Relaxed structures: Ta2Mo4C3

The Mo and Ta atoms of Ta2Mo4C3 were arranged in different patterns on the sites that they share. All patterns used one cell of 9 atoms with 6 of these sites, and the atoms and the lattice relaxed.

Ta2Mo4C3 (C2/m), C2/m order with 50% unlike pairs, relaxed in PBEsol (VASP):
{"group": "C2/m", "cell": {"a": 10.799, "b": 3.061, "c": 7.086, "beta": 102.06}, "sites": [["C", "2d", 0, 0.5, 0.5], ["C", "4i", 0.1669, 0, 0.8318], ["Mo", "4i", 0.1427, 0.5, 0.0264], ["Mo", "4i", 0.1947, 0.5, 0.6408], ["Ta", "4i", 0.0312, 0, 0.3004]]}

Ta2Mo4C3 (C2/m), C2/m order with 44% unlike pairs, relaxed in r2SCAN (VASP):
{"group": "C2/m", "cell": {"a": 10.841, "b": 3.078, "c": 7.157, "beta": 102.38}, "sites": [["C", "2b", 0, 0.5, 0], ["C", "4i", 0.1658, 0, 0.3346], ["Mo", "4i", 0.0288, 0, 0.8057], ["Mo", "4i", 0.1382, 0.5, 0.5251], ["Ta", "4i", 0.1968, 0.5, 0.1412]]}

Ta2Mo4C3 (C2/m), C2/m order with 44% unlike pairs, relaxed in PBEsol (VASP):
{"group": "C2/m", "cell": {"a": 10.78, "b": 3.059, "c": 7.112, "beta": 102.39}, "sites": [["C", "2b", 0, 0.5, 0], ["C", "4i", 0.1658, 0, 0.3355], ["Mo", "4i", 0.0282, 0, 0.8059], ["Mo", "4i", 0.1384, 0.5, 0.5256], ["Ta", "4i", 0.1969, 0.5, 0.1411]]}

Ta2Mo4C3 (Cm), relaxed in PBEsol (VASP):
{"group": "Cm", "cell": {"a": 10.782, "b": 3.062, "c": 7.09, "beta": 102.06}, "sites": [["C", "2a", 0.0013, 0.5, 0.5], ["C", "2a", 0.1679, 0, 0.8326], ["C", "2a", 0.3352, 0.5, 0.1672], ["Mo", "2a", 0.0259, 0, 0.3088], ["Mo", "2a", 0.1942, 0.5, 0.6393], ["Mo", "2a", 0.3071, 0, 0.3606], ["Mo", "2a", 0.3612, 0, 0.9754], ["Ta", "2a", 0.1373, 0.5, 0.0332], ["Ta", "2a", 0.4678, 0.5, 0.6963]]}

Ta2Mo4C3 (C2/m), C2/m order with 39% unlike pairs, relaxed in r2SCAN (VASP):
{"group": "C2/m", "cell": {"a": 10.876, "b": 3.071, "c": 7.134, "beta": 102.04}, "sites": [["C", "2b", 0, 0.5, 0], ["C", "4i", 0.1669, 0, 0.3329], ["Mo", "4i", 0.0277, 0, 0.8094], ["Mo", "4i", 0.1919, 0.5, 0.1357], ["Ta", "4i", 0.1357, 0.5, 0.5319]]}

Ta2Mo4C3 (C2/m), C2/m order with 39% unlike pairs, relaxed in PBEsol (VASP):
{"group": "C2/m", "cell": {"a": 10.812, "b": 3.052, "c": 7.092, "beta": 102.08}, "sites": [["C", "2b", 0, 0.5, 0], ["C", "4i", 0.1667, 0, 0.3319], ["Mo", "4i", 0.0273, 0, 0.8094], ["Mo", "4i", 0.1919, 0.5, 0.136], ["Ta", "4i", 0.1358, 0.5, 0.5319]]}
